Relaxed structures: TaSiC2

In TaSiC2, one C atom in 18 (site 5 of 6) was replaced by N, P or As. All runs used one cell of 36 atoms, in which the atoms and the lattice relaxed.

N substituting for C (site 5 of 6) in TaSiC2 (P3m1), 1 in 18, relaxed in PBEsol (VASP):
{"group": "P31m", "cell": {"a": 5.536, "c": 16.396}, "sites": [["C", "1a", 0, 0, 0.8084], ["C", "2b", "1/3", "2/3", 0.4468], ["C", "2b", "1/3", "2/3", 0.8101], ["C", "3c", 0, 0.3344, 0.1105], ["C", "3c", 0, 0.3385, 0.6274], ["C", "3c", 0, 0.6667, 0.2952], ["C", "3c", 0, 0.667, 0.9605], ["N", "1a", 0, 0, 0.4373], ["Si", "1a", 0, 0, 0.3257], ["Si", "2b", "1/3", "2/3", 0.3287], ["Si", "3c", 0, 0.3336, 0.9951], ["Si", "3c", 0, 0.6683, 0.8417], ["Ta", "1a", 0, 0, 0.6741], ["Ta", "2b", "1/3", "2/3", 0.6789], ["Ta", "3c", 0, 0.3234, 0.5014], ["Ta", "3c", 0, 0.6681, 0.1639]]}

P substituting for C (site 5 of 6) in TaSiC2 (P3m1), 1 in 18, relaxed in PBEsol (VASP):
{"group": "P31m", "cell": {"a": 5.565, "c": 16.654}, "sites": [["C", "1a", 0, 0, 0.8117], ["C", "2b", "1/3", "2/3", 0.444], ["C", "2b", "1/3", "2/3", 0.8129], ["C", "3c", 0, 0.3336, 0.6345], ["C", "3c", 0, 0.3369, 0.1083], ["C", "3c", 0, 0.653, 0.2895], ["C", "3c", 0, 0.6675, 0.9607], ["P", "1a", 0, 0, 0.4355], ["Si", "1a", 0, 0, 0.2919], ["Si", "2b", "1/3", "2/3", 0.3295], ["Si", "3c", 0, 0.3344, 0.9945], ["Si", "3c", 0, 0.6667, 0.8437], ["Ta", "1a", 0, 0, 0.6819], ["Ta", "2b", "1/3", "2/3", 0.6823], ["Ta", "3c", 0, 0.3631, 0.509], ["Ta", "3c", 0, 0.6735, 0.1609]]}

As substituting for C (site 5 of 6) in TaSiC2 (P3m1), 1 in 18, relaxed in PBEsol (VASP):
{"group": "P31m", "cell": {"a": 5.573, "c": 16.709}, "sites": [["As", "1a", 0, 0, 0.4348], ["C", "1a", 0, 0, 0.8123], ["C", "2b", "1/3", "2/3", 0.4435], ["C", "2b", "1/3", "2/3", 0.8134], ["C", "3c", 0, 0.3327, 0.6357], ["C", "3c", 0, 0.3361, 0.1077], ["C", "3c", 0, 0.6529, 0.2887], ["C", "3c", 0, 0.6675, 0.9607], ["Si", "1a", 0, 0, 0.286], ["Si", "2b", "1/3", "2/3", 0.3292], ["Si", "3c", 0, 0.3343, 0.9942], ["Si", "3c", 0, 0.6664, 0.844], ["Ta", "1a", 0, 0, 0.6833], ["Ta", "2b", "1/3", "2/3", 0.6831], ["Ta", "3c", 0, 0.3736, 0.5111], ["Ta", "3c", 0, 0.6731, 0.1601]]}
